Relaxed structures from a DFT study of interstitial H in CaF2 (Fm-3m)

They can include metastable forms and reference structures, such as a clean host or a free molecule. Learned potentials proposed many of the starting structures, and made any amorphous part.

A periodic cell (Ca20F40H, charge +1), relaxed in r2SCAN:
61
Lattice="-2.7192 5.4383 8.1575 8.1575 5.4383 2.7192 -8.1575 5.4383 -2.7192" pbc="T T T"
F -4.071 4.073 -1.352
F -4.193 6.797 -1.361
F -6.993 6.805 -1.35
Ca -2.699 2.742 -0.037
Ca -5.427 5.409 0.022
Ca 0.009 5.429 0.004
Ca -2.752 8.119 -0.011
F -4.056 4.077 1.336
F 1.378 6.796 1.347
F -6.789 6.855 1.325
F -1.356 9.524 1.296
F 1.366 9.546 1.302
H 0.041 1.358 1.366
F -1.34 4.041 1.4
F 1.382 4.064 1.405
F -4.081 6.782 1.367
F -1.351 6.792 1.358
F -4.064 9.504 1.361
Ca -2.716 5.458 2.724
Ca 2.781 5.472 2.715
Ca -5.41 8.158 2.742
Ca 0.02 8.164 2.7
Ca -2.711 10.822 2.735
Ca 0.025 2.944 2.925
F -9.474 9.422 4.001
F -1.344 12.276 4.008
F -1.373 4.169 4.14
F -4.056 6.796 4.094
F -1.315 6.831 4.093
F 1.426 6.829 4.064
F 4.237 6.792 4.066
F 7.075 6.776 4.063
F -6.785 9.524 4.096
F -4.059 9.504 4.096
F -1.343 9.527 4.065
F 1.37 9.534 4.056
F -4.08 12.191 4.053
F 1.421 4.174 4.151
Ca 2.759 8.163 5.417
Ca -5.45 10.868 5.444
Ca 0.008 10.884 5.41
Ca -2.736 13.525 5.388
Ca 0.045 5.501 5.473
Ca -2.698 8.143 5.451
F -4.062 6.734 6.821
F 1.387 6.835 6.806
F -4.06 9.495 6.804
F -1.346 9.502 6.798
F 1.369 9.523 6.765
F 4.096 9.501 6.765
F -4.112 12.199 6.798
F -1.372 12.198 6.768
F 1.366 12.232 6.769
F -1.352 6.752 6.856
Ca -2.72 16.082 7.934
Ca 0.026 8.203 8.128
Ca 2.719 10.87 8.117
Ca 0.023 13.57 8.137
F 4.044 9.416 9.426
F 1.372 9.527 9.502
F 1.39 12.246 9.495

A periodic cell (Ca20F40H, charge -1), relaxed in r2SCAN:
61
Lattice="-2.7192 5.4383 8.1575 8.1575 5.4383 2.7192 -8.1575 5.4383 -2.7192" pbc="T T T"
F -6.804 6.806 -1.369
Ca -0.015 0.033 0.035
Ca -2.718 2.717 -0.002
Ca -5.421 5.402 -0.044
Ca -0.016 5.402 0.038
Ca -2.72 8.156 -0.002
F -6.719 6.71 1.268
F -4.082 6.805 1.34
F -4.081 9.509 1.337
F -4.085 4.075 1.355
F -1.378 4.07 1.359
F 1.355 4.071 1.351
F -1.362 6.8 1.363
F 1.366 6.807 1.362
F -1.361 9.512 1.364
F 1.365 9.509 1.363
Ca -2.757 5.473 2.701
Ca 2.736 5.473 2.677
H -8.149 8.141 2.712
Ca -5.584 8.159 2.712
Ca 0.018 8.156 2.738
Ca -2.76 10.839 2.699
Ca -0.009 2.72 2.858
F -1.446 4.165 4
F 1.438 4.165 3.988
F -1.448 12.15 3.997
F -4.072 6.804 4.071
F -1.35 6.803 4.073
F 1.362 6.802 4.084
F 4.072 6.801 4.074
F 6.78 6.803 4.078
F -4.072 9.51 4.073
F -1.351 9.514 4.073
F 1.362 9.511 4.084
F -4.084 12.244 4.083
F -9.594 9.599 4.163
F -6.712 9.605 4.155
Ca -0.001 5.317 5.436
Ca -2.698 8.156 5.417
Ca -0.001 10.999 5.435
Ca -2.583 13.597 5.443
Ca 2.697 8.157 5.453
Ca -5.399 10.911 5.451
F -4.071 6.8 6.797
F -1.362 6.8 6.786
F 1.351 6.803 6.797
F -6.778 9.509 6.792
F -4.071 9.513 6.798
F -1.363 9.511 6.787
F 1.351 9.514 6.796
F 4.073 9.507 6.802
F -6.795 12.239 6.788
F -4.074 12.243 6.812
F -1.436 12.149 6.882
F 1.449 12.15 6.874
Ca 0.005 13.597 8.017
Ca -0.019 8.157 8.133
Ca 2.76 10.841 8.171
F 1.362 9.512 9.506
F 4.082 9.507 9.532
F 1.377 12.243 9.509

A periodic cell (Ca20F40H, atomic moments summing to 0.6 μB), relaxed in r2SCAN:
61
Lattice="-2.7192 5.4383 8.1575 8.1575 5.4383 2.7192 -8.1575 5.4383 -2.7192" pbc="T T T"
F -4.08 4.077 -1.359
F -6.799 6.798 -1.366
Ca -0.002 0.002 -0.001
Ca -2.719 2.719 -0.004
Ca -5.436 5.434 -0.005
Ca -0.002 5.435 -0.001
Ca -2.719 8.157 -0.004
F -6.785 6.783 1.344
F -4.078 4.079 1.357
F -1.359 4.077 1.353
F 1.358 4.078 1.353
F -4.075 6.798 1.358
F -1.36 6.796 1.355
F 1.36 6.798 1.361
F 4.078 6.797 1.36
F -4.076 9.516 1.357
F -1.36 9.517 1.356
F 1.361 9.516 1.361
Ca 0 2.718 2.715
Ca -2.721 5.441 2.714
Ca 2.721 5.441 2.715
H -8.157 8.156 2.716
Ca -5.436 8.157 2.717
Ca -0.002 8.157 2.718
Ca -2.721 10.873 2.713
F -1.373 4.093 4.064
F 1.372 4.092 4.063
F -4.075 6.797 4.075
F -1.359 6.8 4.077
F 1.359 6.8 4.076
F 4.079 6.797 4.076
F 6.798 6.798 4.072
F -9.529 9.53 4.09
F -6.785 9.531 4.089
F -4.075 9.516 4.075
F -1.36 9.513 4.077
F 1.359 9.512 4.075
F -4.083 12.236 4.077
F -1.373 12.221 4.063
Ca 0 5.446 5.436
Ca -2.717 8.156 5.438
Ca 2.717 8.157 5.434
Ca -5.436 10.879 5.438
Ca 0 10.867 5.436
Ca -2.721 13.595 5.435
F -4.079 6.796 6.795
F -1.358 6.8 6.795
F 1.359 6.801 6.794
F -4.079 9.517 6.794
F -1.358 9.513 6.796
F 1.36 9.513 6.794
F 4.075 9.516 6.796
F -6.798 12.234 6.795
F -4.081 12.237 6.794
F -1.372 12.221 6.809
F 1.373 12.221 6.808
Ca 0.001 8.157 8.153
Ca 2.722 10.873 8.157
Ca 0 13.595 8.157
F 1.359 9.517 9.514
F 4.076 9.515 9.513

A periodic cell (Ca20F40H, charge +1), relaxed in r2SCAN:
61
Lattice="-2.7192 5.4383 8.1575 8.1575 5.4383 2.7192 -8.1575 5.4383 -2.7192" pbc="T T T"
F -6.79 6.77 -1.373
Ca -2.705 2.71 -0.025
Ca -5.407 5.438 -0.005
Ca -2.71 8.149 -0.005
F -1.264 4.043 1.257
F 1.367 4.065 1.347
F -1.27 6.826 1.264
F 1.368 6.803 1.347
F -1.371 9.528 1.335
F 1.369 9.531 1.345
F 4.001 4.039 1.44
F -4.014 4.057 1.392
F -6.758 6.807 1.357
F -4.023 6.777 1.386
F 4.005 6.826 1.43
F -4.092 9.515 1.366
Ca -2.488 5.422 2.493
Ca 0.02 2.68 2.695
Ca -5.466 8.207 2.685
Ca 0.012 8.191 2.689
Ca -2.715 10.892 2.711
Ca 2.654 5.439 2.759
F -1.406 4.049 4.009
F -1.392 6.787 4.018
F 1.311 4.081 4.077
H -4.058 5.723 4.061
F -4.057 6.816 4.054
F 1.319 6.819 4.078
F 4.059 6.788 4.087
F 6.793 6.794 4.051
F -9.527 9.531 4.063
F -6.805 9.524 4.064
F -4.068 9.536 4.065
F -1.33 9.522 4.068
F 1.394 9.53 4.07
F -1.334 12.215 4.078
F -4.07 12.408 4.068
Ca -0.034 5.442 5.42
Ca 2.686 8.148 5.395
Ca -2.671 8.208 5.446
Ca -5.418 10.89 5.422
Ca 0.057 10.88 5.43
Ca -2.662 13.584 5.458
F -4.114 6.776 6.733
F -1.38 6.806 6.776
F 1.354 6.78 6.775
F -6.769 9.528 6.798
F -4.044 9.514 6.767
F -1.291 9.52 6.774
F 1.418 9.489 6.842
F 4.081 10.008 6.786
F -6.772 12.231 6.794
F -4.035 12.225 6.765
F 1.427 12.227 6.835
F -1.292 12.255 6.773
Ca -2.635 10.877 8.092
Ca -0.003 8.12 8.158
Ca 0.008 13.628 8.16
Ca 2.504 10.854 8.366
F 4.035 9.494 9.459
Ca 5.423 10.873 10.854

A periodic cell (Ca39F78H, charge +1), relaxed in r2SCAN:
118
Lattice="-8.1575 5.4383 8.1575 -8.1575 -8.1575 5.4383 8.1575 5.4383 8.1575" pbc="T T T"
F -1.361 -1.314 1.305
Ca -2.735 -0.035 2.756
F -1.357 1.42 4.043
F 1.358 1.419 4.042
F -4.08 -4.071 4.073
F -4.076 -1.368 4.084
F -1.352 -1.333 4.065
F -4.07 1.347 4.079
Ca -5.419 -5.403 5.401
Ca -2.711 -2.716 5.441
Ca -5.442 -0.015 5.439
Ca 0.002 0.017 5.441
Ca -2.742 2.728 5.466
Ca 2.74 2.728 5.468
F -6.768 3.986 6.707
F -9.265 -6.8 6.795
H -8.137 -6.795 6.804
F -7.014 -6.796 6.801
F -4.085 -4.073 6.787
F -6.798 -1.39 6.805
F -4.067 -1.355 6.796
F -1.353 -1.352 6.793
F -6.799 1.327 6.788
F -4.077 1.351 6.797
F -1.359 1.37 6.781
F 1.358 1.372 6.787
F -4.084 4.087 6.806
F -1.365 4.094 6.822
F 1.368 4.095 6.825
F 4.088 4.088 6.81
F -6.798 -4.123 6.852
Ca -5.416 2.691 8.149
Ca -5.416 -2.691 8.163
Ca -8.157 0 8.157
Ca -2.707 0.002 8.159
Ca -0.003 2.728 8.162
Ca 2.738 5.444 8.166
Ca -8.156 -5.202 8.395
F -4.086 -4.087 9.509
F -4.076 -1.352 9.515
F -1.358 -1.371 9.529
F -9.516 -1.327 9.526
F -6.795 -1.327 9.525
F -9.516 1.392 9.509
F -6.798 1.394 9.512
F -4.071 1.36 9.514
F -1.351 1.35 9.522
F 1.355 1.351 9.52
F -6.798 4.126 9.461
F -4.088 4.079 9.53
F -1.366 4.079 9.523
F 1.368 4.076 9.522
F 4.087 4.077 9.528
F -9.547 -3.984 9.609
F -6.768 -3.983 9.61
Ca -2.74 -2.727 10.847
Ca -10.872 0.017 10.874
Ca -5.44 0.018 10.873
Ca -0.001 -0.017 10.874
Ca -8.159 2.731 10.866
Ca -2.707 2.715 10.87
Ca 2.711 2.718 10.873
Ca -5.418 5.405 10.917
Ca 0.001 5.42 10.865
Ca -8.157 -2.644 10.952
F -12.244 -1.347 12.232
F -4.071 -1.349 12.229
F -1.349 1.335 12.247
F 1.353 1.334 12.25
F -9.515 1.387 12.23
F -6.8 1.386 12.227
F -4.076 1.368 12.233
F -6.805 4.104 12.223
F -4.079 4.068 12.239
F -1.357 4.054 12.244
F 1.358 4.054 12.241
F -4.085 6.788 12.241
F -1.375 6.766 12.211
F 1.374 6.765 12.212
F -1.36 -1.419 12.272
F -9.53 -1.325 12.259
F -6.782 -1.327 12.262
Ca 0.001 8.082 13.519
Ca -10.89 -2.715 13.6
Ca -8.157 0.019 13.607
Ca -2.735 0.035 13.553
Ca -5.448 2.723 13.602
Ca 0.003 2.71 13.605
Ca -2.717 5.421 13.598
F -9.525 1.362 14.949
F -6.789 1.359 14.949
F -4.068 1.361 14.941
F -6.807 4.087 14.949
F -1.36 6.766 14.947
F -1.39 9.422 14.861
F -12.354 -1.36 14.952
F -9.544 -1.359 14.956
F -6.765 -1.36 14.954
F -3.948 -1.358 14.956
F -1.36 1.314 15.011
F -1.358 4.046 14.96
F -4.087 4.08 14.957
F -4.08 6.791 14.955
Ca -0.003 10.64 16.077
Ca -10.893 -0.005 16.306
Ca -5.422 -0.003 16.31
Ca -8.154 2.711 16.31
Ca -2.741 2.748 16.323
Ca -5.449 5.437 16.312
Ca -2.74 8.129 16.309
F -9.523 1.345 17.647
F -6.792 1.345 17.649
F -4.073 1.353 17.67
F -6.798 4.07 17.691
F -4.082 4.087 17.671
F -4.088 6.797 17.674
Ca -5.416 2.71 19.006
F -6.799 4.019 20.43

A periodic cell (Ca39F78H, charge -1), relaxed in r2SCAN:
118
Lattice="-8.1575 5.4383 8.1575 -8.1575 -8.1575 5.4383 8.1575 5.4383 8.1575" pbc="T T T"
F -1.353 -1.369 1.355
Ca -2.704 -0.02 2.704
F -3.998 1.278 3.997
F -4.084 -4.079 4.078
F -4.082 -1.366 4.079
F -1.35 -1.365 4.07
F -1.351 1.361 4.084
F 1.366 1.358 4.08
Ca -5.438 -5.454 5.434
Ca -2.735 -2.71 5.43
Ca -0.01 0.016 5.434
Ca -5.441 0.132 5.439
H -5.438 2.713 5.435
Ca -2.854 2.721 5.439
Ca 2.718 2.719 5.438
F -6.803 -6.795 6.811
F -6.797 -4.088 6.793
F -4.08 -4.085 6.797
F -6.8 -1.371 6.796
F -4.082 -1.372 6.792
F -1.365 -1.352 6.789
F -1.352 1.363 6.796
F 1.364 1.361 6.8
F -1.35 4.078 6.795
F 1.365 4.081 6.796
F 4.072 4.081 6.799
F -6.883 1.279 6.88
F -4.002 1.276 6.882
F -6.884 4.163 6.881
F -3.994 4.162 6.882
Ca -5.44 2.723 8.024
Ca -5.44 -2.712 8.139
Ca -0.01 2.714 8.142
Ca -8.166 -5.433 8.173
Ca -8.173 -0.016 8.18
Ca -2.705 -0.017 8.178
F -9.505 -4.081 9.515
F -6.794 -4.08 9.516
F -4.086 -4.078 9.517
F -9.523 -1.366 9.531
F -6.802 -1.372 9.52
F -4.077 -1.371 9.517
F -1.354 -1.364 9.527
F -9.526 1.352 9.524
F -6.796 1.358 9.527
F -4.081 1.36 9.524
F -1.351 1.352 9.524
F 1.361 1.369 9.517
F -6.796 4.075 9.528
F -4.082 4.076 9.531
F -1.365 4.069 9.509
F 1.356 4.078 9.506
F 4.085 4.079 9.504
Ca -8.167 -2.734 10.883
Ca -2.711 -2.732 10.882
Ca -10.892 -0.008 10.886
Ca -5.439 0.006 10.86
Ca 0.015 -0.007 10.884
Ca -8.142 2.711 10.869
Ca -2.734 2.71 10.867
Ca 2.72 2.736 10.88
Ca -5.439 5.422 10.87
Ca -0.015 5.418 10.86
F -12.239 -1.351 12.238
F -9.507 -1.35 12.245
F -6.799 -1.355 12.23
F -4.079 -1.357 12.227
F -1.369 -1.351 12.245
F -9.518 1.362 12.238
F -6.791 1.361 12.237
F -4.084 1.359 12.238
F -1.36 1.36 12.235
F 1.366 1.36 12.236
F -6.798 4.077 12.247
F -4.078 4.076 12.245
F -1.37 4.072 12.229
F 1.362 4.07 12.232
F 1.274 6.715 12.157
F -4.085 6.796 12.237
F -1.372 6.801 12.239
Ca -10.861 -2.696 13.614
Ca -5.438 -2.7 13.604
Ca -0.016 -2.696 13.612
Ca -8.142 0.01 13.607
Ca -2.734 0.01 13.605
Ca -5.437 2.715 13.613
Ca 0.016 2.728 13.587
Ca -2.71 5.454 13.59
Ca 0.131 8.16 13.596
F -6.795 -1.353 14.946
F -4.081 -1.352 14.945
F -9.526 1.368 14.947
F -6.793 1.363 14.948
F -4.077 1.365 14.947
F -1.349 1.368 14.949
F -1.35 4.086 14.945
F -12.233 -1.357 14.966
F -9.511 -1.348 14.965
F -1.365 -1.349 14.963
F -6.801 4.092 14.953
F -4.073 4.093 14.954
F -4.084 6.799 14.954
F -1.373 6.801 14.956
F -1.371 9.516 14.95
Ca -10.869 0.007 16.33
Ca -8.172 2.738 16.294
Ca -2.701 2.737 16.294
Ca -5.437 5.431 16.332
Ca -2.71 8.153 16.3
Ca -5.437 0.002 16.45
F -6.882 1.444 17.589
F -3.994 1.445 17.593
F -9.532 1.361 17.674
F -6.795 4.091 17.679
F -4.079 4.091 17.676
F -4.079 6.807 17.677
Ca -5.438 2.585 19.034
F -6.795 4.087 20.392

A periodic cell (Ca39F78H, atomic moments summing to 0.6 μB), relaxed in r2SCAN:
118
Lattice="-8.1575 5.4383 8.1575 -8.1575 -8.1575 5.4383 8.1575 5.4383 8.1575" pbc="T T T"
F -1.358 -1.362 1.358
Ca -2.714 -0.006 2.714
F -4.079 -4.079 4.079
F -4.077 -1.363 4.077
F -1.358 -1.361 4.079
F -4.066 1.345 4.066
F -1.358 1.358 4.078
F 1.36 1.36 4.079
Ca -8.162 -8.152 5.444
Ca -5.438 -5.437 5.44
Ca -2.719 -2.72 5.438
Ca -5.438 -0.008 5.439
Ca 0.001 0 5.438
H -5.438 2.718 5.438
Ca -2.717 2.719 5.439
Ca 2.719 2.719 5.438
F -6.798 -6.797 6.8
F -6.798 -4.079 6.798
F -4.079 -4.079 6.798
F -6.799 -1.364 6.8
F -4.077 -1.363 6.8
F -1.361 -1.358 6.795
F -6.81 1.345 6.811
F -4.066 1.346 6.811
F -1.357 1.358 6.799
F 1.36 1.36 6.797
F -6.81 4.092 6.811
F -4.066 4.093 6.811
F -1.357 4.08 6.799
F 1.36 4.078 6.798
F 4.079 4.078 6.798
Ca -8.157 -5.438 8.158
Ca -5.438 -2.721 8.159
Ca -8.162 -0.006 8.163
Ca -2.714 -0.005 8.163
Ca -5.439 2.719 8.16
Ca 0.001 2.719 8.157
Ca 2.719 5.437 8.157
F -9.515 -4.078 9.516
F -6.798 -4.079 9.518
F -4.079 -4.079 9.518
F -9.518 -1.361 9.52
F -6.797 -1.361 9.519
F -4.079 -1.361 9.519
F -1.359 -1.361 9.52
F -9.518 1.359 9.518
F -6.799 1.358 9.52
F -4.078 1.358 9.519
F -1.359 1.359 9.518
F 1.36 1.359 9.517
F -6.799 4.08 9.52
F -4.078 4.08 9.519
F -1.361 4.076 9.516
F 1.36 4.077 9.516
F 4.079 4.077 9.516
Ca -8.157 -2.719 10.878
Ca -2.72 -2.719 10.878
Ca -10.876 0.001 10.877
Ca -5.438 -0.001 10.878
Ca 0 0.001 10.877
Ca -8.157 2.719 10.877
Ca -2.72 2.718 10.877
Ca 2.719 2.718 10.876
Ca -5.438 5.439 10.878
Ca -0.005 5.432 10.872
F -12.234 -1.356 12.238
F -9.516 -1.358 12.237
F -6.798 -1.36 12.237
F -4.079 -1.36 12.237
F -1.361 -1.359 12.237
F -9.517 1.36 12.236
F -6.798 1.359 12.236
F -4.079 1.359 12.236
F -1.36 1.359 12.236
F 1.36 1.359 12.236
F -6.798 4.079 12.236
F -4.079 4.079 12.236
F -1.361 4.077 12.236
F 1.358 4.075 12.234
F -4.079 6.798 12.236
F -1.361 6.797 12.235
F 1.346 6.783 12.224
Ca -10.872 -2.713 13.601
Ca -8.157 0.001 13.596
Ca -2.719 0 13.596
Ca -5.438 2.72 13.595
Ca 0 2.718 13.595
Ca -2.72 5.438 13.595
Ca -0.001 8.158 13.596
F -12.237 -1.358 14.957
F -9.516 -1.357 14.957
F -6.799 -1.361 14.953
F -4.078 -1.361 14.953
F -1.361 -1.357 14.957
F -9.518 1.36 14.955
F -6.799 1.361 14.953
F -4.078 1.361 14.953
F -1.359 1.36 14.955
F -6.797 4.08 14.954
F -4.079 4.08 14.954
F -1.359 4.08 14.953
F -4.079 6.798 14.955
F -1.361 6.797 14.956
F -1.361 9.518 14.956
Ca -10.877 0.001 16.315
Ca -5.438 0 16.313
Ca -8.162 2.725 16.31
Ca -2.714 2.724 16.31
Ca -5.438 5.44 16.314
Ca -2.72 8.157 16.315
F -9.519 1.361 17.674
F -6.811 1.374 17.662
F -4.066 1.373 17.662
F -6.799 4.083 17.673
F -4.077 4.082 17.673
F -4.079 6.798 17.674
Ca -5.438 2.727 19.034
F -6.799 4.082 20.396

A periodic cell (Ca20F40H, charge +1), relaxed in HSE06:
61
Lattice="-2.7192 5.4383 8.1575 8.1575 5.4383 2.7192 -8.1575 5.4383 -2.7192" pbc="T T T"
F -4.072 4.078 -1.355
F -7.007 6.805 -1.353
F -4.207 6.798 -1.359
Ca -2.71 2.753 -0.05
Ca -5.417 5.399 0.034
Ca 0.009 5.428 0.003
Ca -2.755 8.12 -0.008
H 0.037 1.343 1.344
F -4.056 4.073 1.34
F 1.38 6.795 1.344
F -6.789 6.862 1.32
F -1.355 9.53 1.296
F 1.369 9.549 1.301
F -1.342 4.039 1.404
F 1.382 4.058 1.409
F -4.079 6.781 1.369
F -1.351 6.792 1.361
F -4.063 9.502 1.362
Ca -2.715 5.46 2.727
Ca 2.785 5.468 2.712
Ca -5.408 8.159 2.744
Ca 0.022 8.161 2.702
Ca -2.724 10.812 2.745
Ca 0.025 2.965 2.942
F -9.48 9.424 4.004
F -1.347 12.281 4.006
F -1.369 4.168 4.14
F -4.056 6.794 4.097
F -1.313 6.833 4.099
F 1.437 6.834 4.062
F 4.249 6.791 4.063
F 7.076 6.783 4.062
F -6.785 9.526 4.098
F -4.06 9.497 4.098
F -1.344 9.529 4.064
F 1.373 9.537 4.055
F -4.076 12.194 4.056
F 1.416 4.175 4.153
Ca 2.761 8.162 5.423
Ca -5.449 10.866 5.439
Ca 0.01 10.884 5.409
Ca -2.74 13.523 5.388
Ca 0.05 5.506 5.475
Ca -2.699 8.144 5.453
F -4.062 6.728 6.825
F 1.385 6.834 6.805
F -4.062 9.491 6.806
F -1.344 9.498 6.798
F 1.372 9.53 6.764
F 4.095 9.503 6.765
F -4.122 12.194 6.8
F -1.375 12.195 6.764
F 1.367 12.234 6.766
F -1.346 6.747 6.857
Ca -2.718 16.065 7.922
Ca 0.036 8.215 8.118
Ca 2.717 10.869 8.119
Ca 0.024 13.569 8.135
F 4.051 9.416 9.429
F 1.373 9.525 9.5
F 1.387 12.248 9.493

A periodic cell (Ca20F40H, net moment 1 μB), relaxed in HSE06:
61
Lattice="-2.7192 5.4383 8.1575 8.1575 5.4383 2.7192 -8.1575 5.4383 -2.7192" pbc="T T T"
F -4.08 4.077 -1.359
F -6.799 6.798 -1.366
Ca -0.002 0.002 -0.001
Ca -2.719 2.719 -0.004
Ca -5.436 5.434 -0.005
Ca -0.002 5.435 -0.001
Ca -2.719 8.157 -0.004
F -6.785 6.783 1.344
F -4.078 4.079 1.357
F -1.359 4.077 1.353
F 1.358 4.078 1.353
F -4.075 6.798 1.358
F -1.36 6.796 1.355
F 1.36 6.798 1.361
F 4.078 6.797 1.36
F -4.076 9.516 1.357
F -1.36 9.517 1.356
F 1.361 9.516 1.361
Ca 0 2.718 2.715
Ca -2.721 5.441 2.714
Ca 2.721 5.441 2.715
H -8.157 8.156 2.716
Ca -5.436 8.157 2.717
Ca -0.002 8.157 2.718
Ca -2.721 10.873 2.713
F -1.373 4.093 4.064
F 1.372 4.092 4.063
F -4.075 6.797 4.075
F -1.359 6.8 4.077
F 1.359 6.8 4.076
F 4.079 6.797 4.076
F 6.798 6.798 4.072
F -9.529 9.53 4.09
F -6.785 9.531 4.089
F -4.075 9.516 4.075
F -1.36 9.513 4.077
F 1.359 9.512 4.075
F -4.083 12.236 4.077
F -1.373 12.221 4.063
Ca 0 5.446 5.436
Ca -2.717 8.156 5.438
Ca 2.717 8.157 5.434
Ca -5.436 10.879 5.438
Ca 0 10.867 5.436
Ca -2.721 13.595 5.435
F -4.079 6.796 6.795
F -1.358 6.8 6.795
F 1.359 6.801 6.794
F -4.079 9.517 6.794
F -1.358 9.513 6.796
F 1.36 9.513 6.794
F 4.075 9.516 6.796
F -6.798 12.234 6.795
F -4.081 12.237 6.794
F -1.372 12.221 6.809
F 1.373 12.221 6.808
Ca 0.001 8.157 8.153
Ca 2.722 10.873 8.157
Ca 0 13.595 8.157
F 1.359 9.517 9.514
F 4.076 9.515 9.513

A periodic cell (Ca20F40H, charge -1), relaxed in HSE06:
61
Lattice="-2.7192 5.4383 8.1575 8.1575 5.4383 2.7192 -8.1575 5.4383 -2.7192" pbc="T T T"
F -6.804 6.806 -1.369
Ca -0.015 0.033 0.035
Ca -2.718 2.717 -0.002
Ca -5.421 5.402 -0.044
Ca -0.016 5.402 0.038
Ca -2.72 8.156 -0.002
F -6.719 6.71 1.268
F -4.082 6.805 1.34
F -4.081 9.509 1.337
F -4.085 4.075 1.355
F -1.378 4.07 1.359
F 1.355 4.071 1.351
F -1.362 6.8 1.363
F 1.366 6.807 1.362
F -1.361 9.512 1.364
F 1.365 9.509 1.363
Ca -2.757 5.473 2.701
Ca 2.736 5.473 2.677
H -8.149 8.141 2.712
Ca -5.584 8.159 2.712
Ca 0.018 8.156 2.738
Ca -2.76 10.839 2.699
Ca -0.009 2.72 2.858
F -1.446 4.165 4
F 1.438 4.165 3.988
F -1.448 12.15 3.997
F -4.072 6.804 4.071
F -1.35 6.803 4.073
F 1.362 6.802 4.084
F 4.072 6.801 4.074
F 6.78 6.803 4.078
F -4.072 9.51 4.073
F -1.351 9.514 4.073
F 1.362 9.511 4.084
F -4.084 12.244 4.083
F -9.594 9.599 4.163
F -6.712 9.605 4.155
Ca -0.001 5.317 5.436
Ca -2.698 8.156 5.417
Ca -0.001 10.999 5.435
Ca -2.583 13.597 5.443
Ca 2.697 8.157 5.453
Ca -5.399 10.911 5.451
F -4.071 6.8 6.797
F -1.362 6.8 6.786
F 1.351 6.803 6.797
F -6.778 9.509 6.792
F -4.071 9.513 6.798
F -1.363 9.511 6.787
F 1.351 9.514 6.796
F 4.073 9.507 6.802
F -6.795 12.239 6.788
F -4.074 12.243 6.812
F -1.436 12.149 6.882
F 1.449 12.15 6.874
Ca 0.005 13.597 8.017
Ca -0.019 8.157 8.133
Ca 2.76 10.841 8.171
F 1.362 9.512 9.506
F 4.082 9.507 9.532
F 1.377 12.243 9.509

A periodic cell (Ca20F40H, charge +1), relaxed in DD-RSH-CAM:
61
Lattice="-2.7192 5.4383 8.1575 8.1575 5.4383 2.7192 -8.1575 5.4383 -2.7192" pbc="T T T"
F -4.071 4.08 -1.357
F -7.028 6.805 -1.35
F -4.209 6.8 -1.358
Ca -2.715 2.757 -0.053
Ca -5.413 5.397 0.037
Ca -2.753 8.123 -0.007
H 0.04 1.34 1.342
F -4.058 4.072 1.341
F 1.38 6.796 1.343
F -6.79 6.865 1.321
F -1.355 9.531 1.294
F 1.368 9.548 1.299
F -1.342 4.039 1.405
F 1.381 4.057 1.41
F -4.076 6.781 1.369
F -1.351 6.792 1.362
F -4.064 9.502 1.363
Ca -2.716 5.458 2.729
Ca 2.784 5.466 2.712
Ca -5.409 8.159 2.743
Ca 0.023 8.16 2.704
Ca -2.728 10.81 2.749
Ca 0.024 2.961 2.938
F -9.486 9.426 4.009
F -1.35 12.285 4.009
F -1.363 4.165 4.135
F 1.409 4.171 4.15
F -4.057 6.793 4.096
F -1.313 6.834 4.101
F 1.439 6.833 4.064
F 4.251 6.789 4.061
F 7.102 6.784 4.061
F -6.785 9.526 4.097
F -4.061 9.495 4.096
F -1.345 9.531 4.064
F 1.375 9.538 4.054
F -4.074 12.196 4.058
Ca 2.76 8.163 5.426
Ca -5.449 10.866 5.436
Ca 0.011 10.884 5.41
Ca -2.74 13.526 5.389
Ca 0.049 5.502 5.474
Ca -2.7 8.144 5.453
F -4.062 6.726 6.825
F 1.383 6.832 6.803
F -4.064 9.49 6.807
F -1.343 9.496 6.798
F 1.372 9.532 6.766
F 4.095 9.502 6.765
F -4.124 12.194 6.797
F -1.376 12.195 6.762
F 1.367 12.234 6.767
F -1.344 6.743 6.854
Ca -2.718 16.068 7.925
Ca 0.039 8.217 8.115
Ca 2.717 10.869 8.12
Ca 0.025 13.57 8.133
Ca -2.711 10.867 8.158
F 4.058 9.419 9.432
F 1.373 9.525 9.499
F 1.385 12.248 9.493

A periodic cell (Ca20F40H, net moment 1 μB), relaxed in DD-RSH-CAM:
61
Lattice="-2.7192 5.4383 8.1575 8.1575 5.4383 2.7192 -8.1575 5.4383 -2.7192" pbc="T T T"
F -4.08 4.077 -1.359
F -6.799 6.798 -1.366
Ca -0.002 0.002 -0.001
Ca -2.719 2.719 -0.004
Ca -5.436 5.434 -0.005
Ca -0.002 5.435 -0.001
Ca -2.719 8.157 -0.004
F -6.785 6.783 1.344
F -4.078 4.079 1.357
F -1.359 4.077 1.353
F 1.358 4.078 1.353
F -4.075 6.798 1.358
F -1.36 6.796 1.355
F 1.36 6.798 1.361
F 4.078 6.797 1.36
F -4.076 9.516 1.357
F -1.36 9.517 1.356
F 1.361 9.516 1.361
Ca 0 2.718 2.715
Ca -2.721 5.441 2.714
Ca 2.721 5.441 2.715
H -8.157 8.156 2.716
Ca -5.436 8.157 2.717
Ca -0.002 8.157 2.718
Ca -2.721 10.873 2.713
F -1.373 4.093 4.064
F 1.372 4.092 4.063
F -4.075 6.797 4.075
F -1.359 6.8 4.077
F 1.359 6.8 4.076
F 4.079 6.797 4.076
F 6.798 6.798 4.072
F -9.529 9.53 4.09
F -6.785 9.531 4.089
F -4.075 9.516 4.075
F -1.36 9.513 4.077
F 1.359 9.512 4.075
F -4.083 12.236 4.077
F -1.373 12.221 4.063
Ca 0 5.446 5.436
Ca -2.717 8.156 5.438
Ca 2.717 8.157 5.434
Ca -5.436 10.879 5.438
Ca 0 10.867 5.436
Ca -2.721 13.595 5.435
F -4.079 6.796 6.795
F -1.358 6.8 6.795
F 1.359 6.801 6.794
F -4.079 9.517 6.794
F -1.358 9.513 6.796
F 1.36 9.513 6.794
F 4.075 9.516 6.796
F -6.798 12.234 6.795
F -4.081 12.237 6.794
F -1.372 12.221 6.809
F 1.373 12.221 6.808
Ca 0.001 8.157 8.153
Ca 2.722 10.873 8.157
Ca 0 13.595 8.157
F 1.359 9.517 9.514
F 4.076 9.515 9.513
